Crystal record: Ca3Ag3AsP2 (P-6)

This crystal was derived from CaAgAs (P-62m) by replacing 66.7% of the As by P in an ordered pattern.

How was it computed?
The geometry is from PBEsol (VASP, 450 eV cutoff) under symmetry constraints. Single-point runs followed with the hybrid HSE06 (VASP). Values from the machine-learned potential PET-MAD-S 1.6 follow a separate relaxation.

Computing times, on virtual CPUs of a shared server
Method | k-points | One run
PBEsol (VASP) | 4×4×6 | not given
r2SCAN (GPAW) | 4×4×6 | 3.8 min on 2 CPUs
HSE06 (VASP) | 2×2×3 | not given
PET-MAD-S 1.6 | n/a | under 1 s on 1 CPU
One run is the wall time to compute the 9-atom cell from scratch, at fixed geometry with those k-points, plus any analysis of its bands, orbitals and charges, which differs between methods.

The formation energy's elemental references include orthorhombic P.

What does the calculation predict?
Band gap (eV): PBEsol gives 0.00, HSE06 gives 0.22
Formation energy (eV/atom): PBEsol gives −0.806, PET-MAD-S 1.6 gives −0.884
Volume per atom (Å³): PBEsol gives 19.64, PET-MAD-S 1.6 gives 20.41
Bulk modulus (GPa): PBEsol gives 75, PET-MAD-S 1.6 gives 67

It has no band gap in PBEsol.

What is known of its stability?
At 0 K, PBEsol finds no imaginary vibration at the zone centre. Its PBEsol energy of mixing from CaAgAs and CaAgP in the P-62m structure is +4 meV/atom.

Where are the atoms?
The crystal is hexagonal (P-6). Its primitive cell in fractional coordinates:
a, b, c = 6.989, 6.989, 4.178 Å; α, β, γ = 90°, 90°, 120°
Ca 0.0035 0.5905 0.5
Ca 0.4095 0.413 0.5
Ca 0.587 0.9965 0.5
P 0 0 0.5
P 0.3333 0.6667 0
As 0.6667 0.3333 0
Ag 0.008 0.2515 0
Ag 0.7485 0.7565 0
Ag 0.2435 0.992 0